Relaxed structures from a DFT study of Pt on B's site in BN (P63/mmc)

They can include metastable forms and reference structures, such as a clean host or a free molecule. Learned potentials proposed many of the starting structures, and made any amorphous part.

A periodic cell (B47N48Pt, charge -2, net moment 1 μB), relaxed in DD-RSH-CAM:
96
Lattice="3.7508 -6.4965 6.5286 -7.5016 0 6.5286 -5.001 -8.662 0" pbc="T T T"
N -3.661 -8.008 1.366
N -2.494 -5.774 1.416
B -3.778 -5.033 1.4
B -3.725 -9.376 1.548
B -1.267 -5.057 1.523
N -3.751 -3.58 1.475
B -2.508 -2.878 1.532
N -1.254 -3.607 1.568
B -0.007 -2.872 1.619
N -2.52 -1.451 1.577
N -0.003 -1.445 1.666
B -1.273 -0.71 1.75
N -6.387 -8.009 2.017
Pt -4.77 -7.016 2.944
B -3.759 -7.951 4.843
B -5.019 -5.785 4.781
B -3.748 -12.276 4.913
N -5 -11.558 4.928
N -2.501 -11.556 4.89
B -7.503 -10.11 4.93
B -4.997 -10.114 4.938
B -2.504 -10.114 4.895
N -8.753 -9.385 4.907
N -3.75 -9.408 4.922
N -1.251 -9.385 4.879
B -8.757 -7.939 4.917
B -1.253 -7.938 4.904
N -2.488 -7.216 4.937
N 0.003 -7.217 4.903
B -7.508 -5.766 4.928
B -2.499 -5.773 4.936
B 0.004 -5.775 4.921
N -1.245 -5.053 4.934
N 1.254 -5.056 4.909
N -6.275 -5.038 4.929
N -3.742 -5.046 4.932
B -6.259 -3.611 4.905
B -3.75 -3.618 4.914
B -1.249 -3.612 4.929
N -5.002 -2.888 4.892
N -2.499 -2.889 4.924
B -5.003 -1.447 4.893
N -6.255 -9.395 4.971
B -6.272 -7.954 4.973
N -7.512 -7.216 4.961
N -5.011 -7.234 5.068
N -1.264 -12.166 7.884
B -9.997 -7.256 7.95
B -2.485 -11.532 8.066
N -9.978 -10.139 8.12
N -2.521 -10.073 8.091
B -8.744 -9.394 8.109
B -3.758 -9.373 8.138
B -1.259 -9.375 8.063
N -8.716 -7.952 8.06
N -1.266 -7.933 8.106
B -7.493 -7.223 8.108
B -2.51 -7.217 8.13
B -0.012 -7.218 8.117
N -7.503 -5.777 8.111
N -2.517 -5.777 8.138
N -0.037 -5.778 8.13
B -6.262 -5.051 8.135
B -3.76 -5.058 8.149
B -1.265 -5.057 8.137
N -6.255 -3.613 8.144
B -4.997 -2.9 8.147
N -6.256 -12.275 8.166
N -3.758 -12.27 8.194
B -7.499 -11.558 8.161
B -4.99 -11.559 8.173
N -7.492 -10.117 8.153
N -5.004 -10.106 8.159
B -6.247 -9.39 8.154
N -6.244 -7.944 8.152
N -3.762 -7.931 8.153
B -5.005 -7.214 8.154
N -5.011 -5.774 8.157
N -3.748 -3.622 8.156
B -3.765 -13.735 8.285
B -7.505 -14.436 11.441
N -8.752 -13.717 11.398
N -6.254 -13.713 11.412
B -8.753 -12.278 11.438
B -6.257 -12.27 11.421
N -7.504 -11.548 11.4
N -5.01 -11.544 11.424
B -7.506 -10.106 11.406
B -5.005 -10.103 11.419
N -6.254 -9.381 11.405
N -3.757 -9.378 11.425
B -6.25 -7.938 11.424
B -3.751 -7.938 11.425
N -5.001 -7.217 11.422
N -2.5 -7.22 11.411
B -4.995 -5.773 11.432

A periodic cell (B47N48Pt, charge -3), relaxed in DD-RSH-CAM:
96
Lattice="3.7508 -6.4965 6.5286 -7.5016 0 6.5286 -5.001 -8.662 0" pbc="T T T"
N -3.747 -3.584 1.526
B -3.699 -9.338 1.647
N -1.235 -3.578 1.637
B -2.512 -2.877 1.586
B 0.008 -2.835 1.624
N -2.525 -1.446 1.621
N 0.014 -1.406 1.612
B -1.278 -0.679 1.645
N -6.392 -7.97 1.702
N -3.58 -7.967 1.651
B -1.234 -5.026 1.72
B -2.425 -7.218 1.758
N -2.443 -5.75 1.843
B -3.776 -5.051 1.763
N -4.993 -5.494 2.523
B -4.984 -5.769 4.136
N -4.984 -7.235 4.554
N -6.248 -5.041 4.639
N -3.711 -5.044 4.629
B -6.216 -7.934 4.684
B -3.752 -7.933 4.678
B -7.471 -5.763 4.749
B -2.489 -5.767 4.737
B -4.981 -10.102 4.831
N -6.231 -9.385 4.825
N -3.738 -9.38 4.811
B -1.241 -7.938 4.849
N -7.482 -7.217 4.775
N -2.482 -7.217 4.759
B -6.232 -3.627 4.768
B -3.723 -3.629 4.754
N -4.977 -2.889 4.781
B -3.72 -12.255 4.947
N -4.981 -11.548 4.885
B -7.475 -10.106 4.854
B -2.492 -10.104 4.882
N -8.73 -9.384 4.878
N -1.231 -9.376 4.889
B -8.724 -7.933 4.874
N 0.021 -7.214 4.907
B 0.022 -5.769 4.928
N -1.224 -5.051 4.882
B -1.226 -3.609 4.874
N -2.475 -2.887 4.861
B -4.975 -1.453 4.876
N -2.495 -11.527 4.95
N 1.275 -5.049 4.987
B 2.514 -5.776 5.097
B -1.229 -12.21 5.348
Pt -1.244 -13.041 7.32
N -2.502 -10.075 8.054
B -3.73 -9.37 8.095
B -1.248 -9.372 8.057
N -3.742 -7.916 8.091
N -1.261 -7.922 8.084
B -4.977 -7.19 8.125
B -2.498 -7.201 8.098
N -2.518 -5.758 8.141
N -4.992 -5.747 8.148
B -3.749 -5.03 8.137
N -6.256 -12.255 8.207
B -7.487 -11.531 8.184
N -9.951 -10.108 8.2
N -7.468 -10.091 8.184
N -4.987 -10.086 8.17
B -8.712 -9.366 8.215
B -6.221 -9.365 8.169
N -6.209 -7.919 8.159
B -7.448 -7.191 8.209
B -0.013 -7.207 8.155
N -0.067 -5.769 8.243
N -7.468 -5.746 8.201
B -6.237 -5.016 8.16
B -1.276 -5.036 8.199
N -6.235 -3.577 8.16
N -3.734 -3.595 8.159
B -4.977 -2.867 8.179
B -3.8 -13.723 8.304
B -2.459 -11.551 8.289
B -4.99 -11.539 8.259
N -8.659 -7.927 8.258
N -3.785 -12.254 8.387
N -4.979 -11.54 11.411
B -7.478 -10.104 11.448
B -4.978 -10.102 11.419
N -6.225 -9.372 11.421
N -3.728 -9.379 11.417
N -6.227 -13.71 11.497
B -6.235 -12.252 11.477
N -7.464 -11.525 11.493
B -6.232 -7.936 11.459
B -3.726 -7.942 11.489
N -4.978 -7.215 11.511
N -2.474 -7.219 11.488
B -7.462 -14.441 11.613
N -8.726 -13.726 11.782

A periodic cell (B47N48Pt, charge -2, atomic moments summing to 0.8 μB), relaxed in r2SCAN+rVV10:
96
Lattice="3.7508 -6.4965 6.5286 -7.5016 0 6.5286 -5.001 -8.662 0" pbc="T T T"
N -3.625 -8.008 1.253
B -3.731 -9.377 1.515
B -2.492 -7.235 1.519
N -2.495 -5.775 1.603
B -1.26 -5.055 1.623
N -1.246 -3.608 1.641
B 0.001 -2.872 1.62
N 0.004 -1.443 1.595
B -3.771 -5.049 1.732
N -3.744 -3.591 1.701
B -2.502 -2.884 1.659
N -2.511 -1.457 1.683
B -1.263 -0.701 1.726
N -6.311 -7.989 1.928
N -4.989 -5.695 1.923
B -3.754 -12.268 4.82
N -5.007 -11.546 4.849
N -2.512 -11.538 4.817
N 1.235 -5.049 4.812
B -7.5 -10.105 4.913
B -5.003 -10.102 4.873
B -2.504 -10.11 4.853
N -8.751 -9.385 4.903
N -6.253 -9.384 4.92
N -3.754 -9.38 4.867
N -1.249 -9.384 4.889
B -8.748 -7.938 4.887
B -6.246 -7.938 4.899
B -3.754 -7.939 4.891
B -1.248 -7.944 4.892
N -7.499 -7.219 4.928
N -4.999 -7.219 4.943
N -2.5 -7.219 4.895
N 0.001 -7.22 4.891
B -7.497 -5.777 4.916
B -4.999 -5.781 4.903
B -2.501 -5.777 4.897
B 0.003 -5.772 4.862
N -6.247 -5.055 4.934
N -3.748 -5.054 4.926
N -1.254 -5.052 4.882
B -6.249 -3.615 4.914
B -3.749 -3.614 4.919
B -1.251 -3.61 4.882
N -4.998 -2.891 4.914
N -2.501 -2.887 4.916
B -5 -1.448 4.879
Pt -1.502 -13.536 6.818
N -6.247 -12.273 8.211
B -7.491 -11.554 8.194
N -9.98 -10.123 8.197
N -7.487 -10.112 8.192
N -4.996 -10.104 8.225
B -8.74 -9.388 8.195
B -6.24 -9.387 8.194
B -3.748 -9.376 8.232
B -1.249 -9.38 8.24
N -8.722 -7.946 8.203
N -6.24 -7.941 8.181
N -3.753 -7.932 8.171
N -1.255 -7.935 8.19
B -7.491 -7.219 8.187
B -4.998 -7.213 8.166
B -2.5 -7.217 8.172
B 0.001 -7.218 8.221
N -7.498 -5.775 8.153
N -5.002 -5.771 8.153
N -2.507 -5.774 8.16
B -3.751 -5.053 8.162
B -1.252 -5.055 8.211
B -6.254 -5.048 8.158
N -6.247 -3.609 8.152
N -3.742 -3.614 8.175
B -4.992 -2.892 8.188
B -4.983 -11.557 8.276
N -2.509 -10.08 8.302
N -0.024 -5.777 8.268
B -3.741 -13.744 8.388
N -3.756 -12.267 8.4
B -2.473 -11.539 8.399
N -8.74 -13.727 11.213
B -7.483 -14.448 11.328
N -2.496 -7.23 11.341
N -6.24 -13.713 11.352
B -6.247 -12.264 11.389
N -7.48 -11.537 11.379
N -4.992 -11.55 11.433
B -7.495 -10.11 11.407
B -4.998 -10.109 11.429
N -6.245 -9.387 11.413
N -3.745 -9.391 11.422
B -6.246 -7.945 11.411
B -3.754 -7.948 11.383
N -5.001 -7.241 11.381
B -8.741 -12.276 11.515
B -4.994 -5.782 11.48
